Relaxed structures: HfTiS2Se2

Sheets with different numbers of (100) layers were taken from layered HfTiS2Se2, stacked as in the bulk. Indices refer to the conventional cell of the ordered crystal (P2/m). Each sheet stands free in vacuum, and its atoms and in-plane lattice relaxed.

HfTiS2Se2 (P2/m), relaxed in rVV10:
{"group": "P2/m", "cell": {"a": 5.992, "b": 3.629, "c": 6.282, "beta": 91.48}, "sites": [["Hf", "1f", 0, 0.5, 0.5], ["S", "2m", 0.2363, 0, 0.6829], ["Se", "2n", 0.2649, 0.5, 0.1624], ["Ti", "1a", 0, 0, 0]]}

A sheet of HfTiS2Se2 (P2/m), 1 layer, relaxed in r2SCAN+D3(BJ):
6
Lattice="3.5959 0 0 0 6.2216 0 0 0 16.1738" pbc="T T F"
Se 1.798 0.967 6.527
S 0 4.214 6.692
Ti 0 0 8.087
Hf 1.798 3.111 8.087
S 0 2.008 9.481
Se 1.798 5.254 9.647

A sheet of HfTiS2Se2 (P2/m), 1 layer, relaxed in rVV10:
6
Lattice="3.6268 0 0 0 6.2819 0 0 0 16.1738" pbc="T T F"
Se 1.813 0.977 6.495
S 0 4.258 6.676
Ti 0 0 8.087
Hf 1.813 3.141 8.087
S 0 2.024 9.498
Se 1.813 5.305 9.679

A sheet of HfTiS2Se2 (P2/m), 2 layers, relaxed in r2SCAN+D3(BJ):
12
Lattice="3.5928 0 0 0 6.2158 0 0 0 22.1653" pbc="T T F"
Se 1.796 0.97 6.523
S 0 4.22 6.687
Ti 0 0.013 8.101
Hf 1.796 3.113 8.068
S 0 2.018 9.48
Se 1.796 5.251 9.638
Se 1.796 1.12 12.527
S 0 4.353 12.685
Ti 0 0.142 14.065
Hf 1.796 3.258 14.098
S 0 2.151 15.478
Se 1.796 5.401 15.643

A sheet of HfTiS2Se2 (P2/m), 2 layers, relaxed in rVV10:
12
Lattice="3.6282 0 0 0 6.2804 0 0 0 22.1653" pbc="T T F"
Se 1.814 0.974 6.49
S 0 4.265 6.667
Ti 0 0.021 8.107
Hf 1.814 3.147 8.055
S 0 2.036 9.494
Se 1.814 5.3 9.669
Se 1.814 1.137 12.496
S 0 4.401 12.671
Ti 0 0.136 14.058
Hf 1.814 3.29 14.11
S 0 2.172 15.498
Se 1.814 5.462 15.676

A sheet of HfTiS2Se2 (P2/m), 3 layers, relaxed in r2SCAN+D3(BJ):
18
Lattice="3.5919 0 0 0 6.2136 0 0 0 28.1568" pbc="T T F"
Se 1.796 0.965 6.52
S 0 4.214 6.685
Ti 0 0.01 8.099
Hf 1.796 3.107 8.065
S 0 2.013 9.479
Se 1.796 5.245 9.637
Se 1.796 1.123 12.524
S 0 4.361 12.681
Ti 0 0.155 14.078
Hf 1.796 3.262 14.078
S 0 2.163 15.476
Se 1.796 5.401 15.633
Se 1.796 1.279 18.52
S 0 4.51 18.678
Ti 0 0.3 20.057
Hf 1.796 3.416 20.092
S 0 2.309 21.472
Se 1.796 5.559 21.637

A sheet of HfTiS2Se2 (P2/m), 3 layers, relaxed in rVV10:
18
Lattice="3.6287 0 0 0 6.2808 0 0 0 28.1568" pbc="T T F"
Se 1.814 0.976 6.487
S 0 4.268 6.664
Hf 1.814 3.151 8.049
Ti 0 0.027 8.108
S 0 2.04 9.491
Se 1.814 5.302 9.666
Se 1.814 1.136 12.491
S 0 4.409 12.663
Ti 0 0.157 14.078
Hf 1.814 3.297 14.078
S 0 2.184 15.494
Se 1.814 5.458 15.665
Se 1.814 1.292 18.491
S 0 4.554 18.666
Ti 0 0.286 20.049
Hf 1.814 3.443 20.108
S 0 2.326 21.493
Se 1.814 5.617 21.67
